Relaxed structures: Be

One point defect at a time was put into pure Be: Be vacancy; C interstitial; N interstitial. The perfect cell has 36 atoms. Its lattice was held, and the atoms relaxed.

A neutral Be vacancy in Be (P63/mmc), 36-atom cell, relaxed in PBE (VASP):
{"group": "P-6m2", "cell": {"a": 6.803, "c": 7.115}, "sites": [["Be", "1b", 0, 0, 0.5], ["Be", "1c", "1/3", "2/3", 0], ["Be", "1d", "1/3", "2/3", 0.5], ["Be", "1e", "2/3", "1/3", 0], ["Be", "1f", "2/3", "1/3", 0.5], ["Be", "6l", 0.3334, 0.0015, 0], ["Be", "6m", 0.0013, 0.3341, 0.5], ["Be", "6n", 0.1094, 0.2188, 0.2474], ["Be", "6n", 0.1111, 0.5555, 0.2494], ["Be", "6n", 0.4399, 0.2199, 0.2488]]}

A neutral C interstitial in Be (P63/mmc), 36-atom cell, relaxed in PBE (VASP):
{"group": "P-3m1", "cell": {"a": 6.803, "c": 7.115}, "sites": [["Be", "6i", 0.1088, 0.5544, 0.6235], ["Be", "6i", 0.1109, 0.5555, 0.1217], ["Be", "6i", 0.1119, 0.2238, 0.6194], ["Be", "6i", 0.1158, 0.2316, 0.1346], ["Be", "6i", 0.2226, 0.4453, 0.3757], ["Be", "6i", 0.2289, 0.4577, 0.8679], ["C", "1a", 0, 0, 0]]}

A neutral N interstitial in Be (P63/mmc), 36-atom cell, relaxed in PBE (VASP):
{"group": "P-6m2", "cell": {"a": 6.803, "c": 7.115}, "sites": [["Be", "2g", 0, 0, 0.2299], ["Be", "2h", "1/3", "2/3", 0.2479], ["Be", "2i", "2/3", "1/3", 0.2502], ["Be", "3j", 0.1018, 0.5509, 0], ["Be", "3j", 0.1335, 0.267, 0], ["Be", "3j", 0.4491, 0.2246, 0], ["Be", "3k", 0.1096, 0.2191, 0.5], ["Be", "3k", 0.112, 0.556, 0.5], ["Be", "3k", 0.4454, 0.2227, 0.5], ["Be", "12o", 0.3392, 0.0001, 0.255], ["N", "1a", 0, 0, 0]]}
